Relaxed structures: Ti3AlC

In Ti3AlC, one Al atom in 8 was replaced by Si or Ge. All runs used one cell of 40 atoms, in which the atoms and the lattice relaxed.

Si substituting for Al in Ti3AlC (Pm-3m), 1 in 8, relaxed in PBEsol (VASP):
{"group": "Pm-3m", "cell": {"a": 8.267}, "sites": [["Al", "1b", 0.5, 0.5, 0.5], ["Al", "3c", 0, 0.5, 0.5], ["Al", "3d", 0, 0, 0.5], ["C", "8g", 0.2506, 0.2506, 0.2506], ["Si", "1a", 0, 0, 0], ["Ti", "12i", 0, 0.246, 0.246], ["Ti", "12j", 0.2478, 0.2478, 0.5]]}

Ge substituting for Al in Ti3AlC (Pm-3m), 1 in 8, relaxed in PBEsol (VASP):
{"group": "Pm-3m", "cell": {"a": 8.273}, "sites": [["Al", "1b", 0.5, 0.5, 0.5], ["Al", "3c", 0, 0.5, 0.5], ["Al", "3d", 0, 0, 0.5], ["C", "8g", 0.2504, 0.2504, 0.2504], ["Ge", "1a", 0, 0, 0], ["Ti", "12i", 0, 0.2478, 0.2478], ["Ti", "12j", 0.2486, 0.2486, 0.5]]}
